Relaxed structures: Zr6Ga2Al

The outermost plane of Ga on both faces of a (10-10) film of Zr6Ga2Al was replaced by Si, Zn or In. The film has 18 atoms in its cell. They relaxed, at the in-plane lattice that an earlier step gave it.

A (10-10) film of Zr6Ga2Al, about 13 Å thick (on the ordered crystal's own axes), relaxed in PBEsol (our DFT code):
18
Lattice="7.4917 0 0 0 3.7488 0 0 0 24.6948" pbc="T T F"
Zr 5.371 1.874 6.803
Ga 7.455 0 7.074
Zr 2.765 0 7.25
Al 3.668 1.874 9.044
Zr 0.758 1.874 9.103
Zr 5.686 0 9.185
Zr 2.754 0 10.841
Ga 0.014 0 11.27
Zr 5.242 1.874 11.734
Zr 1.496 1.874 12.961
Ga 3.76 0 13.425
Zr 6.5 0 13.854
Zr 1.94 0 15.51
Zr 4.504 1.874 15.592
Al 7.414 1.874 15.651
Zr 6.511 0 17.445
Ga 3.709 0 17.621
Zr 1.625 1.874 17.892

A (10-10) film of Zr6Ga2Al, about 13 Å thick (on the ordered crystal's own axes), relaxed in N12 (VASP):
18
Lattice="7.4917 0 0 0 3.7488 0 0 0 24.6948" pbc="T T F"
Zr 5.412 1.874 6.717
Zr 2.803 0 7.103
Ga 7.48 0 7.076
Al 3.621 1.874 8.949
Zr 0.714 1.874 9.101
Zr 5.679 0 9.178
Zr 2.757 0 10.823
Ga 0.007 0 11.271
Zr 5.24 1.874 11.734
Zr 1.494 1.874 12.961
Ga 3.753 0 13.424
Zr 6.503 0 13.872
Zr 1.933 0 15.517
Zr 4.459 1.874 15.594
Al 7.367 1.874 15.745
Ga 3.734 0 17.619
Zr 6.549 0 17.592
Zr 1.666 1.874 17.978

A (10-10) film of Zr6Ga2Al, about 13 Å thick (on the ordered crystal's own axes), relaxed in r2SCAN (our DFT code):
18
Lattice="7.4917 0 0 0 3.7488 0 0 0 24.6948" pbc="T T F"
Zr 5.407 1.874 6.643
Ga 7.455 0 6.984
Zr 2.769 0 7.099
Al 3.667 1.874 8.938
Zr 0.742 1.874 9.039
Zr 5.701 0 9.131
Zr 2.754 0 10.794
Ga 7.486 0 11.262
Zr 5.224 1.874 11.713
Zr 1.478 1.874 12.982
Ga 3.74 0 13.433
Zr 6.5 0 13.9
Zr 1.955 0 15.563
Zr 4.488 1.874 15.656
Al 7.413 1.874 15.756
Zr 6.515 0 17.596
Ga 3.709 0 17.71
Zr 1.661 1.874 18.052

A (10-10) film of Zr6Ga2Al, about 13 Å thick (on the ordered crystal's own axes), with Si for the outermost Ga, relaxed in PBEsol (our DFT code):
18
Lattice="7.4917 0 0 0 3.7488 0 0 0 24.0912" pbc="T T F"
Zr 5.535 1.874 6.538
Zr 2.736 0 6.918
Si 7.476 0 6.921
Al 3.62 1.874 8.699
Zr 0.714 1.874 8.775
Zr 5.629 0 8.914
Zr 2.756 0 10.542
Ga 0.009 0 10.964
Zr 5.238 1.874 11.448
Zr 1.492 1.874 12.643
Ga 3.755 0 13.127
Zr 6.502 0 13.549
Zr 1.884 0 15.177
Zr 4.46 1.874 15.316
Al 7.365 1.874 15.393
Si 3.73 0 17.171
Zr 6.482 0 17.173
Zr 1.789 1.874 17.553

A (10-10) film of Zr6Ga2Al, about 13 Å thick (on the ordered crystal's own axes), with Si for the outermost Ga, relaxed in N12 (VASP):
18
Lattice="7.4917 0 0 0 3.7488 0 0 0 24.0912" pbc="T T F"
Zr 5.586 1.874 6.449
Zr 2.714 0 6.816
Si 7.474 0 6.931
Al 3.593 1.874 8.605
Zr 0.694 1.874 8.765
Zr 5.633 0 8.894
Zr 2.768 0 10.529
Ga 0.008 0 10.961
Zr 5.242 1.874 11.45
Zr 1.497 1.874 12.642
Ga 3.754 0 13.13
Zr 6.514 0 13.563
Zr 1.888 0 15.197
Zr 4.439 1.874 15.326
Al 7.338 1.874 15.486
Si 3.728 0 17.161
Zr 6.46 0 17.275
Zr 1.84 1.874 17.642

A (10-10) film of Zr6Ga2Al, about 13 Å thick (on the ordered crystal's own axes), with Si for the outermost Ga, relaxed in r2SCAN (our DFT code):
18
Lattice="7.4917 0 0 0 3.7488 0 0 0 24.0912" pbc="T T F"
Zr 5.532 1.874 6.365
Zr 2.753 0 6.788
Si 7.472 0 6.798
Al 3.63 1.874 8.616
Zr 0.707 1.874 8.696
Zr 5.656 0 8.841
Zr 2.759 0 10.499
Ga 7.478 0 10.949
Zr 5.218 1.874 11.428
Zr 1.472 1.874 12.663
Ga 3.732 0 13.143
Zr 6.505 0 13.592
Zr 1.91 0 15.25
Zr 4.453 1.874 15.395
Al 7.376 1.874 15.475
Si 3.726 0 17.293
Zr 6.498 0 17.303
Zr 1.787 1.874 17.727

A (10-10) film of Zr6Ga2Al, about 13 Å thick (on the ordered crystal's own axes), with Zn for the outermost Ga, relaxed in PBEsol (our DFT code):
18
Lattice="7.4917 0 0 0 3.7488 0 0 0 24.0912" pbc="T T F"
Zr 5.242 1.874 6.478
Zn 7.419 0 6.701
Zr 2.736 0 7.028
Zr 5.738 0 8.839
Zr 0.795 1.874 8.8
Al 3.715 1.874 8.802
Zr 2.77 0 10.558
Ga 0.033 0 10.958
Zr 5.263 1.874 11.421
Zr 1.517 1.874 12.67
Ga 3.779 0 13.133
Zr 6.516 0 13.533
Zr 1.992 0 15.253
Zr 4.541 1.874 15.292
Al 7.461 1.874 15.289
Zr 6.482 0 17.063
Zn 3.674 0 17.39
Zr 1.496 1.874 17.613

A (10-10) film of Zr6Ga2Al, about 13 Å thick (on the ordered crystal's own axes), with Zn for the outermost Ga, relaxed in N12 (VASP):
18
Lattice="7.4917 0 0 0 3.7488 0 0 0 24.0912" pbc="T T F"
Zr 5.249 1.874 6.413
Zn 7.454 0 6.666
Zr 2.788 0 6.914
Al 3.687 1.874 8.725
Zr 5.73 0 8.81
Zr 0.768 1.874 8.808
Zr 2.762 0 10.536
Ga 0.015 0 10.964
Zr 5.261 1.874 11.422
Zr 1.515 1.874 12.669
Ga 3.761 0 13.127
Zr 6.507 0 13.555
Zr 1.984 0 15.281
Zr 4.514 1.874 15.283
Al 7.432 1.874 15.367
Zr 6.534 0 17.177
Zn 3.708 0 17.425
Zr 1.503 1.874 17.678

A (10-10) film of Zr6Ga2Al, about 13 Å thick (on the ordered crystal's own axes), with Zn for the outermost Ga, relaxed in r2SCAN (our DFT code):
18
Lattice="7.4917 0 0 0 3.7488 0 0 0 24.0912" pbc="T T F"
Zr 5.278 1.874 6.313
Zn 7.416 0 6.605
Zr 2.728 0 6.891
Zr 0.784 1.874 8.75
Al 3.717 1.874 8.692
Zr 5.751 0 8.783
Zr 2.774 0 10.504
Ga 0.014 0 10.96
Zr 5.251 1.874 11.4
Zr 1.505 1.874 12.691
Ga 3.76 0 13.132
Zr 6.52 0 13.587
Zr 2.006 0 15.308
Zr 4.53 1.874 15.341
Al 7.463 1.874 15.399
Zr 6.473 0 17.2
Zn 3.67 0 17.486
Zr 1.532 1.874 17.778

A (10-10) film of Zr6Ga2Al, about 13 Å thick (on the ordered crystal's own axes), with In for the outermost Ga, relaxed in PBEsol (our DFT code):
18
Lattice="7.4917 0 0 0 3.7488 0 0 0 24.0912" pbc="T T F"
In 7.425 0 6.316
Zr 5.066 1.874 6.36
Zr 2.755 0 7.101
Zr 5.767 0 8.782
Zr 0.826 1.874 8.798
Al 3.773 1.874 8.847
Zr 2.784 0 10.576
Ga 0.039 0 10.935
Zr 5.278 1.874 11.42
Zr 1.532 1.874 12.671
Ga 3.785 0 13.157
Zr 6.53 0 13.515
Al 0.028 1.874 15.244
Zr 2.021 0 15.309
Zr 4.572 1.874 15.293
Zr 6.5 0 16.99
Zr 1.321 1.874 17.731
In 3.679 0 17.775

A (10-10) film of Zr6Ga2Al, about 13 Å thick (on the ordered crystal's own axes), with In for the outermost Ga, relaxed in N12 (VASP):
18
Lattice="7.4917 0 0 0 3.7488 0 0 0 24.0912" pbc="T T F"
In 7.426 0 6.243
Zr 5.069 1.874 6.305
Zr 2.756 0 7.038
Zr 5.777 0 8.751
Zr 0.808 1.874 8.788
Al 3.766 1.874 8.793
Zr 2.788 0 10.562
Ga 0.035 0 10.934
Zr 5.288 1.874 11.419
Zr 1.542 1.874 12.672
Ga 3.78 0 13.157
Zr 6.534 0 13.529
Zr 2.031 0 15.34
Al 0.02 1.874 15.298
Zr 4.554 1.874 15.303
Zr 6.502 0 17.054
In 3.681 0 17.848
Zr 1.323 1.874 17.786

A (10-10) film of Zr6Ga2Al, about 13 Å thick (on the ordered crystal's own axes), with In for the outermost Ga, relaxed in r2SCAN (our DFT code):
18
Lattice="7.4917 0 0 0 3.7488 0 0 0 24.0912" pbc="T T F"
In 7.415 0 6.208
Zr 5.078 1.874 6.22
Zr 2.744 0 6.991
Zr 5.781 0 8.732
Zr 0.82 1.874 8.749
Al 3.774 1.874 8.758
Zr 2.793 0 10.535
Ga 0.032 0 10.931
Zr 5.275 1.874 11.392
Zr 1.53 1.874 12.699
Ga 3.778 0 13.16
Zr 6.539 0 13.556
Al 0.028 1.874 15.333
Zr 4.566 1.874 15.343
Zr 2.035 0 15.359
Zr 6.49 0 17.1
In 3.669 0 17.884
Zr 1.332 1.874 17.871
